Relaxed structures: Y8PtSe3S4

One point defect at a time was put into Y8PtSe3S4: B interstitial; H interstitial. The perfect cell has 32 atoms. Its lattice was held, and the atoms relaxed.

A neutral B interstitial in Y8PtSe3S4 (R-3m), 32-atom cell, relaxed in r2SCAN:
33
Lattice="-8.0206 0 0 -4.0103 -6.946 0 4.0103 -2.3153 13.0721" pbc="T T T"
Se -6.077 -3.495 0.005
Se -4.092 -0.026 0.001
Pt -0.043 -0.012 0.002
Y -4.059 -4.703 1.647
Y -2.002 -1.12 1.635
Y -8.105 -4.629 1.726
Y -6.141 -1.133 1.659
S -6.082 -5.773 3.232
S -2.067 -5.786 3.245
S -4.015 -2.26 3.203
S -0.107 -2.322 3.199
Y -4.089 -6.992 4.703
Y -6.075 -3.363 4.651
Y -8.062 -6.813 4.871
Y -1.966 -3.522 4.851
Se -2.092 -7.942 6.428
Se -4.123 -4.719 6.452
Pt -7.988 -4.649 6.497
Se -2.078 -1.21 6.573
B -6.099 -3.959 7.02
Y -1.954 -5.737 8.166
Y -4.324 -2.46 8.188
Y 0.109 -2.458 8.181
Y -6.081 -5.926 8.424
S -2.084 -3.474 9.743
S -0.122 -7.045 9.807
S -4.011 -7.02 9.857
S 1.919 -3.54 10.005
Y -0.093 -4.682 11.326
Y -6.152 -8.187 11.398
Y -2.015 -8.185 11.443
Y -4.056 -4.599 11.424
Se 1.938 -5.809 13.057

A neutral B interstitial in Y8PtSe3S4 (R-3m), 32-atom cell, relaxed in PBEsol:
33
Lattice="-7.8922 0 0 -3.9461 -6.8349 0 3.9461 -2.2783 12.937" pbc="T T T"
Se -5.977 -3.443 0.005
Y -1.994 -1.112 1.644
Y -7.973 -4.558 1.714
Y -3.993 -4.592 1.659
Y -6.014 -1.133 1.673
S -5.981 -5.681 3.196
S -2.042 -5.696 3.211
S -0.108 -2.281 3.168
S -3.945 -2.226 3.168
Y -5.967 -3.309 4.571
Y -4.026 -6.876 4.661
Y -7.939 -6.741 4.785
Y -1.981 -3.444 4.767
Se -2.051 -7.841 6.365
Pt -7.885 -4.582 6.427
Se -4.088 -4.622 6.405
Se -2.041 -1.189 6.51
B -6.024 -3.867 6.95
Y -1.969 -5.676 8.122
Y -4.209 -2.389 8.146
Y 0.101 -2.398 8.127
Y -5.964 -5.839 8.354
S -2.04 -3.418 9.639
S -0.114 -6.925 9.708
S -3.936 -6.916 9.752
S 1.902 -3.49 9.887
Y -6.017 -8.036 11.24
Y -0.09 -4.61 11.199
Y -2 -8.046 11.294
Y -3.979 -4.566 11.265
Se 1.912 -5.712 12.919
Se -0.082 -2.306 12.934
Pt 3.916 -2.292 12.934

A neutral H interstitial in Y8PtSe3S4 (R-3m), 32-atom cell, relaxed in r2SCAN:
33
Lattice="-8.0206 0 0 -4.0103 -6.946 0 4.0103 -2.3153 13.0721" pbc="T T T"
Pt -11.986 -6.92 0.016
Se -7.977 -6.921 0.016
Se -9.982 -3.448 0.016
Se -5.974 -3.449 0.017
Y -3.973 -4.687 1.677
Y -6.045 -1.097 1.677
Y -1.888 -1.09 1.681
Y -7.976 -4.605 1.779
S -9.992 -5.769 3.256
S -5.973 -5.764 3.286
S -7.978 -2.291 3.286
S -3.965 -2.289 3.273
Y -3.973 -6.924 4.79
Y -7.989 -6.858 4.862
Y -6.061 -3.499 4.897
Y -1.913 -3.49 4.862
H -1.339 -5.404 5.986
Se -9.983 -8.1 6.562
Se -5.971 -8.078 6.551
Pt -7.958 -4.595 6.569
Se -3.986 -4.596 6.562
Y -6.049 -5.706 8.222
Y -1.904 -5.73 8.238
Y 0.054 -2.385 8.222
Y -3.952 -2.282 8.323
S -7.977 -6.917 9.823
S -3.961 -6.918 9.836
S -5.966 -3.444 9.83
S -1.958 -3.45 9.823
Y 0.039 -4.608 11.331
Y -6.043 -8.12 11.422
Y -1.888 -8.116 11.427
Y -3.963 -4.523 11.427

A neutral H interstitial in Y8PtSe3S4 (R-3m), 32-atom cell, relaxed in PBEsol:
33
Lattice="-7.8922 0 0 -3.9461 -6.8349 0 3.9461 -2.2783 12.937" pbc="T T T"
Pt -11.795 -6.81 0.017
Se -7.85 -6.811 0.016
Se -9.823 -3.393 0.016
Se -5.879 -3.394 0.016
Y -3.911 -4.576 1.695
Y -5.918 -1.099 1.695
Y -1.886 -1.089 1.702
Y -7.848 -4.531 1.766
S -9.833 -5.677 3.218
S -3.905 -2.254 3.239
S -5.879 -5.672 3.255
S -7.851 -2.255 3.255
Y -3.906 -6.812 4.736
Y -7.869 -6.776 4.783
Y -5.93 -3.424 4.812
Y -1.911 -3.427 4.783
H -1.329 -5.324 5.913
Se -9.824 -7.971 6.495
Se -5.875 -7.949 6.483
Pt -7.821 -4.515 6.506
Se -3.923 -4.523 6.495
Y -1.901 -5.654 8.173
Y -5.92 -5.629 8.174
Y 0.057 -2.312 8.174
Y -3.891 -2.246 8.241
S -7.85 -6.806 9.719
S -3.899 -6.808 9.734
S -5.867 -3.388 9.735
S -1.927 -3.396 9.719
Y 0.039 -4.534 11.207
Y -5.919 -7.974 11.267
Y -1.886 -7.968 11.276
Y -3.897 -4.485 11.276
